Relaxed structures: GeSi3

In GeSi3, one Si atom in 36 (site 8 of 9) was replaced by Al or As. All runs used one cell of 48 atoms, in which the atoms and the lattice relaxed.

GeSi3 (P3m1), relaxed in PBE (GPAW):
{"group": "P3m1", "cell": {"a": 3.923, "c": 19.164}, "sites": [["Ge", "1a", 0, 0, 0.2482], ["Ge", "1a", 0, 0, 0.751], ["Ge", "1b", "1/3", "2/3", 0.4177], ["Si", "1a", 0, 0, 0.1213], ["Si", "1a", 0, 0, 0.6242], ["Si", "1b", "1/3", "2/3", 0.2913], ["Si", "1b", "1/3", "2/3", 0.7942], ["Si", "1b", "1/3", "2/3", 0.9176], ["Si", "1c", "2/3", "1/3", 0.0814], ["Si", "1c", "2/3", "1/3", 0.4609], ["Si", "1c", "2/3", "1/3", 0.5844], ["Si", "1c", "2/3", "1/3", 0.9577]]}

Al substituting for Si (site 8 of 9) in GeSi3 (P3m1), 1 in 36, spin-polarized, relaxed in PBE (GPAW):
{"group": "P3m1", "cell": {"a": 7.857, "c": 19.216}, "sites": [["Al", "1a", 0, 0, 0.9583], ["Ge", "1b", "1/3", "2/3", 0.4185], ["Ge", "1c", "2/3", "1/3", 0.248], ["Ge", "1c", "2/3", "1/3", 0.7478], ["Ge", "3d", 0.1665, 0.333, 0.7511], ["Ge", "3d", 0.1678, 0.3355, 0.2489], ["Ge", "3d", 0.3334, 0.1667, 0.4176], ["Si", "1a", 0, 0, 0.0851], ["Si", "1a", 0, 0, 0.461], ["Si", "1a", 0, 0, 0.5844], ["Si", "1b", "1/3", "2/3", 0.293], ["Si", "1b", "1/3", "2/3", 0.7946], ["Si", "1b", "1/3", "2/3", 0.9179], ["Si", "1c", "2/3", "1/3", 0.121], ["Si", "1c", "2/3", "1/3", 0.6223], ["Si", "3d", 0.0004, 0.5002, 0.0814], ["Si", "3d", 0.0006, 0.5003, 0.584], ["Si", "3d", 0.1667, 0.3334, 0.6243], ["Si", "3d", 0.1667, 0.3334, 0.1224], ["Si", "3d", 0.3332, 0.1666, 0.2912], ["Si", "3d", 0.3367, 0.1683, 0.794], ["Si", "3d", 0.3392, 0.1696, 0.9163], ["Si", "3d", 0.5, 0, 0.4609], ["Si", "3d", 0.501, 0.0019, 0.9572]]}

As substituting for Si (site 8 of 9) in GeSi3 (P3m1), 1 in 36, spin-polarized, relaxed in PBE (GPAW):
{"group": "P3m1", "cell": {"a": 7.858, "c": 19.132}, "sites": [["As", "1a", 0, 0, 0.9569], ["Ge", "1b", "1/3", "2/3", 0.4174], ["Ge", "1c", "2/3", "1/3", 0.2483], ["Ge", "1c", "2/3", "1/3", 0.7511], ["Ge", "3d", 0.1663, 0.3326, 0.2481], ["Ge", "3d", 0.1669, 0.3338, 0.7512], ["Ge", "3d", 0.3333, 0.1666, 0.4178], ["Si", "1a", 0, 0, 0.0846], ["Si", "1a", 0, 0, 0.4608], ["Si", "1a", 0, 0, 0.5845], ["Si", "1b", "1/3", "2/3", 0.2905], ["Si", "1b", "1/3", "2/3", 0.7943], ["Si", "1b", "1/3", "2/3", 0.9176], ["Si", "1c", "2/3", "1/3", 0.1213], ["Si", "1c", "2/3", "1/3", 0.6236], ["Si", "3d", 0.0001, 0.5001, 0.5843], ["Si", "3d", 0.0001, 0.5001, 0.4607], ["Si", "3d", 0.0024, 0.5012, 0.9586], ["Si", "3d", 0.1667, 0.3333, 0.624], ["Si", "3d", 0.1673, 0.3345, 0.1209], ["Si", "3d", 0.3333, 0.1666, 0.7939], ["Si", "3d", 0.3334, 0.1667, 0.291], ["Si", "3d", 0.3461, 0.173, 0.9169], ["Si", "3d", 0.5003, 0.0006, 0.0821]]}
